Relaxed structures: Ti3Cu

One point defect at a time was put into Ti3Cu: Ti vacancy; B interstitial. The perfect cell has 32 atoms. Its lattice was held, and the atoms relaxed.

Ti3Cu (Pm-3n), relaxed in r2SCAN+D3(BJ):
{"group": "Pm-3n", "cell": {"a": 4.931}, "sites": [["Cu", "2a", 0, 0, 0], ["Ti", "6d", 0, 0.25, 0.5]]}

A neutral Ti vacancy in Ti3Cu (Pm-3n), 32-atom cell, relaxed in r2SCAN:
{"group": "I-4m2", "cell": {"a": 9.941, "c": 9.941}, "sites": [["Cu", "8i", 0, 0.2435, 0.1276], ["Cu", "8i", 0, 0.2544, 0.6217], ["Ti", "2a", 0, 0, 0], ["Ti", "2b", 0, 0, 0.5], ["Ti", "2d", 0, 0.5, 0.75], ["Ti", "4e", 0, 0, 0.2546], ["Ti", "4f", 0, 0.5, 0.049], ["Ti", "16j", 0.1237, 0.2555, 0.8769], ["Ti", "16j", 0.1274, 0.2484, 0.3734]]}

A neutral Ti vacancy in Ti3Cu (Pm-3n), 32-atom cell, relaxed in PBEsol:
{"group": "I-4m2", "cell": {"a": 9.851, "c": 9.851}, "sites": [["Cu", "8i", 0, 0.2433, 0.1278], ["Cu", "8i", 0, 0.2537, 0.6215], ["Ti", "2a", 0, 0, 0], ["Ti", "2b", 0, 0, 0.5], ["Ti", "2d", 0, 0.5, 0.75], ["Ti", "4e", 0, 0, 0.2544], ["Ti", "4f", 0, 0.5, 0.0486], ["Ti", "16j", 0.1237, 0.2558, 0.8769], ["Ti", "16j", 0.1272, 0.2488, 0.3736]]}

A neutral Ti vacancy in Ti3Cu (Pm-3n), 32-atom cell, relaxed in r2SCAN+D3(BJ):
{"group": "I-4m2", "cell": {"a": 9.862, "c": 9.862}, "sites": [["Cu", "8i", 0, 0.243, 0.1286], ["Cu", "8i", 0, 0.2551, 0.6211], ["Ti", "2a", 0, 0, 0], ["Ti", "2b", 0, 0, 0.5], ["Ti", "2d", 0, 0.5, 0.75], ["Ti", "4e", 0, 0, 0.2559], ["Ti", "4f", 0, 0.5, 0.0552], ["Ti", "16j", 0.123, 0.2553, 0.8769], ["Ti", "16j", 0.1279, 0.2491, 0.3736]]}

A neutral B interstitial in Ti3Cu (Pm-3n), 32-atom cell, relaxed in r2SCAN:
33
Lattice="-4.9704 4.9704 -4.9704 -4.9704 4.9704 4.9704 4.9704 4.9704 4.9704" pbc="T T T"
Ti -3.725 5.002 -2.548
B -2.485 6.578 -1.379
Ti -4.828 7.369 -1.247
Ti -2.485 8.653 -0.204
Ti -2.485 3.812 -0.026
Cu -4.964 4.997 0.004
Cu -0.006 4.997 0.004
Ti -7.456 8.702 -0.041
Ti -2.485 6.275 0.661
Ti -0.012 2.471 1.178
Ti -5.016 7.504 1.252
Ti 0.045 7.504 1.252
Ti 1.262 5.025 2.407
Ti -6.216 9.973 2.423
Ti -3.737 9.969 2.393
Ti -1.233 9.969 2.393
Ti -3.802 4.836 2.541
Ti -1.169 4.836 2.541
Cu -7.456 7.526 2.457
Cu -2.485 7.61 2.606
Ti -4.992 7.5 3.69
Ti 0.021 7.5 3.69
Ti -5.113 12.34 3.723
Ti -2.485 6.259 4.805
Cu 0.021 4.983 4.921
Ti 2.485 6.245 4.88
Ti -2.485 8.87 4.855
Ti -2.485 11.27 4.865
Ti 0.012 7.442 6.149
Cu -2.485 7.67 7.051
Cu 2.485 7.428 7.392
Ti -1.262 9.995 7.377
Cu -0.021 9.954 9.891

A neutral B interstitial in Ti3Cu (Pm-3n), 32-atom cell, relaxed in PBEsol:
33
Lattice="-4.9254 4.9254 -4.9254 -4.9254 4.9254 4.9254 4.9254 4.9254 4.9254" pbc="T T T"
Ti -3.698 4.95 -2.529
B -2.463 6.496 -1.377
Ti -4.782 7.312 -1.246
Ti -2.463 8.564 -0.196
Ti -2.463 3.773 -0.037
Cu -4.918 4.953 0
Cu -0.007 4.953 0
Ti -7.388 8.625 -0.042
Ti -2.463 6.194 0.646
Ti -0.016 2.453 1.168
Ti -4.966 7.433 1.232
Ti 0.041 7.433 1.232
Ti 1.249 4.984 2.394
Cu -7.388 7.45 2.432
Ti -6.153 9.876 2.396
Ti -3.7 9.884 2.378
Ti -1.226 9.884 2.378
Ti -3.765 4.807 2.524
Ti -1.16 4.807 2.524
Cu -2.463 7.536 2.573
Ti -4.946 7.433 3.656
Ti 0.02 7.433 3.656
Ti -5.069 12.237 3.68
Ti -2.463 6.208 4.778
Ti 2.463 6.187 4.847
Ti -2.463 8.789 4.807
Ti -2.463 11.163 4.83
Cu 0.022 4.937 4.88
Ti 0.016 7.378 6.093
Cu -2.463 7.611 6.987
Cu 2.463 7.371 7.33
Ti -1.249 9.909 7.319
Cu -0.022 9.863 9.805

A neutral B interstitial in Ti3Cu (Pm-3n), 32-atom cell, relaxed in r2SCAN+D3(BJ):
33
Lattice="-4.9308 4.9308 -4.9308 -4.9308 4.9308 4.9308 4.9308 4.9308 4.9308" pbc="T T T"
Ti -3.699 4.959 -2.531
B -2.465 6.512 -1.364
Ti -4.792 7.313 -1.238
Ti -2.465 8.583 -0.202
Ti -2.465 3.79 -0.031
Cu -4.923 4.959 0.002
Cu -0.007 4.959 0.002
Ti -7.396 8.632 -0.043
Ti -2.465 6.228 0.665
Ti -0.011 2.453 1.166
Ti -4.976 7.445 1.241
Ti 0.045 7.445 1.241
Ti 1.249 4.986 2.39
Cu -7.396 7.463 2.437
Ti -6.163 9.89 2.4
Ti -3.705 9.889 2.374
Ti -1.225 9.889 2.374
Ti -3.774 4.799 2.519
Ti -1.157 4.799 2.519
Cu -2.465 7.551 2.591
Ti -4.952 7.44 3.662
Ti 0.021 7.44 3.662
Ti -5.069 12.244 3.693
Ti -2.465 6.207 4.765
Ti 2.465 6.195 4.838
Ti -2.465 8.804 4.821
Ti -2.465 11.181 4.828
Cu 0.022 4.942 4.882
Ti 0.011 7.384 6.097
Cu -2.465 7.605 6.997
Cu 2.465 7.371 7.331
Ti -1.249 9.916 7.321
Cu -0.022 9.873 9.813
